Relaxed structures: SiGe

One point defect at a time was put into SiGe: Si vacancy (site 2 of 4); Cu interstitial. The perfect cell has 32 atoms. Its lattice was held, and the atoms relaxed.

SiGe (P3m1), relaxed in PBE (GPAW):
{"group": "P3m1", "cell": {"a": 3.961, "c": 12.995}, "sites": [["Ge", "1a", 0, 0, 0.0998], ["Ge", "1a", 0, 0, 0.9087], ["Ge", "1b", "1/3", "2/3", 0.6491], ["Ge", "1b", "1/3", "2/3", 0.8417], ["Si", "1a", 0, 0, 0.4049], ["Si", "1a", 0, 0, 0.5868], ["Si", "1c", "2/3", "1/3", 0.1625], ["Si", "1c", "2/3", "1/3", 0.3465]]}

A neutral Si vacancy (site 2 of 4) in SiGe (P3m1), 32-atom cell, relaxed in PBE (GPAW) (doubtful: the cell, or its vacuum, may be too small for this result):
31
Lattice="7.9229 0 0 -3.9614 6.8614 0 0 0 12.9952" pbc="T T T"
Ge 7.921 -0.001 1.076
Ge 3.964 0.002 1.187
Ge 5.94 3.425 1.187
Ge 1.939 3.453 1.27
Ge -0.04 2.248 2.077
Ge 3.942 2.297 2.055
Ge -2.041 5.751 2.095
Ge 1.994 5.77 2.077
Ge -0.148 2.335 4.581
Ge 3.881 2.332 4.556
Ge 1.864 5.82 4.581
Ge -2.282 5.89 4.699
Si 3.788 0.035 5.333
Si 1.872 3.492 5.27
Si 5.824 3.561 5.333
Si 7.585 0.194 5.763
Si 1.848 3.506 7.599
Si 4.082 0 7.659
Si 6.001 3.324 7.659
Si 6.245 0.967 8.063
Si -0.053 4.604 8.503
Si 2.69 1.602 8.704
Si 3.918 3.728 8.704
Si 6.078 1.064 10.606
Si 2.101 1.172 10.926
Si 3.996 4.454 10.926
Si 0.02 4.561 10.889
Ge -3.876 6.811 11.551
Ge -1.919 3.323 11.658
Ge 0.123 6.859 11.658
Ge 1.977 3.431 11.793

A neutral Cu interstitial in SiGe (P3m1), 32-atom cell, relaxed in PBE (GPAW):
33
Lattice="7.9229 0 0 -3.9614 6.8614 0 0 0 12.9952" pbc="T T T"
Ge 0.007 0.07 1.155
Ge 3.968 0.065 1.155
Ge -1.978 3.499 1.151
Ge 1.984 3.494 1.155
Ge 0 2.356 2.015
Ge 3.966 2.356 2.019
Ge -1.978 5.783 2.019
Ge 1.992 5.781 2.015
Ge 3.948 2.333 4.52
Ge -0.032 2.375 4.499
Ge -1.967 5.81 4.52
Ge 1.964 5.797 4.516
Si 0 0.115 5.333
Si -1.99 3.505 5.348
Si 1.941 3.478 5.333
Si 3.965 0.067 5.377
Cu 3.899 4.68 6.171
Si 0.012 0.073 7.725
Si 3.974 0.062 7.724
Si -1.964 3.49 7.732
Si 1.984 3.488 7.725
Si 1.998 1.203 8.464
Si 5.949 1.203 8.466
Si 0.012 4.643 8.466
Si 3.978 4.634 8.557
Si 1.992 1.206 10.846
Si 5.94 1.209 10.847
Si 0.003 4.647 10.847
Si 3.959 4.645 10.927
Ge 0.004 0.086 11.668
Ge 3.967 0.066 11.667
Ge -1.968 3.493 11.664
Ge 1.968 3.488 11.668
